Co8As3P (Pm)

Co8As3P was built from Co2P (Pnma) by replacing 75% of the P by As in an ordered pattern.

The geometry is from PBEsol (VASP, 450 eV cutoff) under symmetry constraints. Values from the machine-learned potential PET-OMat-S follow a separate relaxation.

Computing times, on virtual CPUs of a shared server
Method | k-points | One run
PBEsol (VASP) | 6×9×5 | 4.5 min on 8 CPUs
PET-OMat-S | n/a | under 1 s on 1 CPU
One run is the wall time to compute the 12-atom cell from scratch, at fixed geometry with those k-points, plus any analysis of its bands, orbitals and charges, which differs between methods.

The formation energy's elemental references include orthorhombic P. The spins were started parallel, and another order may lie lower.

Property | Method and value
Formation energy (eV/atom) | PBEsol gives −0.309, PET-OMat-S gives −0.230
Spin moment per atom (μB) | PBEsol gives 0.10
Volume per atom (Å³) | PBEsol gives 11.13, PET-OMat-S gives 11.75
Bulk modulus (GPa) | PET-OMat-S gives 165

It has no band gap in PBEsol, and the states at the Fermi level are mainly Co d. In Quantum ESPRESSO, PBEsol gives a formation energy of −0.243 eV/atom.

At 0 K, PET-OMat-S finds no imaginary vibration in a supercell of 24 atoms. Its PBEsol energy of mixing from Co2P and Co2As in the Pnma structure is +5 meV/atom.

The crystal is monoclinic (Pm). Its primitive cell in POSCAR format:
Co8As3P
1.0
-0.0141 0 -5.4738
0 3.5793 0
6.8189 0 0.017
As P Co
3 1 8
Direct
0.7588 0.25 0.6184
0.2581 0.25 0.8788
0.7393 0.75 0.1201
0.2439 0.75 0.3823
0.0456 0.75 0.6696
0.9786 0.25 0.3234
0.535 0.75 0.8156
0.4536 0.25 0.1896
0.3474 0.25 0.5547
0.6364 0.75 0.4342
0.8511 0.25 0.9377
0.1523 0.75 0.0756